Relaxed structures: Ce2RuAlO6

Hydrostatic pressure was applied to Ce2RuAlO6. The atoms and the lattice relaxed at each pressure.

Ce2RuAlO6 (P4/mmm), at 2.5 GPa, spin-polarized, relaxed in PBEsol (VASP):
{"group": "P4/mmm", "cell": {"a": 5.375, "c": 3.805}, "sites": [["Al", "1c", 0.5, 0.5, 0], ["Ce", "2e", 0, 0.5, 0.5], ["O", "1b", 0, 0, 0.5], ["O", "1d", 0.5, 0.5, 0.5], ["O", "4j", 0.2596, 0.2596, 0], ["Ru", "1a", 0, 0, 0]]}

Ce2RuAlO6 (P4/mmm), at 5 GPa, spin-polarized, relaxed in PBEsol (VASP):
{"group": "P4/mmm", "cell": {"a": 5.355, "c": 3.792}, "sites": [["Al", "1c", 0.5, 0.5, 0], ["Ce", "2e", 0, 0.5, 0.5], ["O", "1b", 0, 0, 0.5], ["O", "1d", 0.5, 0.5, 0.5], ["O", "4j", 0.2597, 0.2597, 0], ["Ru", "1a", 0, 0, 0]]}

Ce2RuAlO6 (P4/mmm), at 10 GPa, spin-polarized, relaxed in PBEsol (VASP):
{"group": "P4/mmm", "cell": {"a": 5.317, "c": 3.769}, "sites": [["Al", "1c", 0.5, 0.5, 0], ["Ce", "2e", 0, 0.5, 0.5], ["O", "1b", 0, 0, 0.5], ["O", "1d", 0.5, 0.5, 0.5], ["O", "4j", 0.2598, 0.2598, 0], ["Ru", "1a", 0, 0, 0]]}
